Relaxed structures: SrWF5

In SrWF5, one F atom in 20 (site 3 of 3) was replaced by O, S or Cl. All runs used one cell of 28 atoms, in which the atoms and the lattice relaxed.

SrWF5 (C2/c), relaxed in r2SCAN:
{"group": "C2/c", "cell": {"a": 9.344, "b": 6.77, "c": 8.032, "beta": 111.55}, "sites": [["F", "4e", 0, 0.1051, 0.75], ["F", "8f", 0.0319, 0.3017, 0.0135], ["F", "8f", 0.2225, 0.0324, 0.6128], ["Sr", "4e", 0, 0.4971, 0.25], ["W", "4a", 0, 0, 0]]}

SrWF5 (C2/c), relaxed in PBEsol:
{"group": "C2/c", "cell": {"a": 9.529, "b": 6.683, "c": 8.002, "beta": 114.05}, "sites": [["F", "4e", 0, 0.0837, 0.75], ["F", "8f", 0.0298, 0.304, 0.9935], ["F", "8f", 0.2221, 0.0309, 0.614], ["Sr", "4e", 0, 0.4555, 0.25], ["W", "4a", 0, 0, 0]]}

O substituting for F (site 3 of 3) in SrWF5 (C2/c), 1 in 20, relaxed in r2SCAN:
28
Lattice="0.0039 -6.9122 -0.0278 -1.496 -3.4855 -7.31 9.5334 -0.0057 0.0284" pbc="T T T"
F 3.22 -8.992 -7.279
W 3.25 -6.925 -7.306
F 7.998 -5.576 -7.252
F 5.031 -6.974 -6.514
F 0.278 -3.527 -6.438
Sr 7.213 -7.035 -5.477
F 2.465 -6.185 -5.479
Sr 2.514 -3.535 -5.444
F 7.198 -2.731 -5.441
F -0.114 -6.936 -4.51
F 4.709 -3.482 -4.448
F 6.365 -5.539 -3.774
W 1.643 -6.93 -3.665
F 1.666 -2.084 -3.698
F 6.271 -8.32 -3.617
F 1.636 -4.865 -3.6
W 6.523 -3.473 -3.583
F 3.391 -6.927 -2.81
O 8.083 -3.469 -2.838
F 5.522 -4.217 -1.878
Sr 0.783 -3.414 -1.851
F 0.839 -7.673 -1.846
Sr 5.596 -6.827 -1.836
F 7.809 -6.871 -0.847
F 2.99 -3.421 -0.828
F 0.081 -4.869 -0.043
F 4.818 -1.372 -0.027
W 0.031 -0.02 -0.002

O substituting for F (site 3 of 3) in SrWF5 (C2/c), 1 in 20, relaxed in PBEsol:
28
Lattice="0.0138 -6.718 -0.0106 -1.4522 -3.3673 -7.2802 9.5387 -0.0191 -0.0236" pbc="T T T"
W 3.306 -6.711 -7.295
F 7.893 -8.081 -7.244
F 3.075 -4.668 -7.233
F 5.088 -6.554 -6.539
F 0.314 -3.219 -6.435
Sr 7.268 -6.503 -5.491
F 2.52 -6.149 -5.472
F 7.248 -2.797 -5.474
Sr 2.544 -3.091 -5.429
F -0.066 -6.566 -4.503
F 4.727 -3.159 -4.416
F 6.618 -8.064 -3.706
W 1.678 -6.732 -3.656
F 6.089 -5.414 -3.701
F 1.942 -4.699 -3.692
W 6.544 -3.408 -3.615
F 1.402 -2.047 -3.594
O 8.107 -3.608 -2.895
F 3.416 -6.914 -2.803
F 5.515 -3.973 -1.89
Sr 0.798 -3.65 -1.852
F 0.854 -7.298 -1.83
Sr 5.612 -6.943 -1.833
F 7.817 -6.872 -0.84
F 3.009 -3.533 -0.82
F 0.237 -2.053 -0.073
F 5.044 -5.377 -0.045
W 0.031 -0.012 -0.006
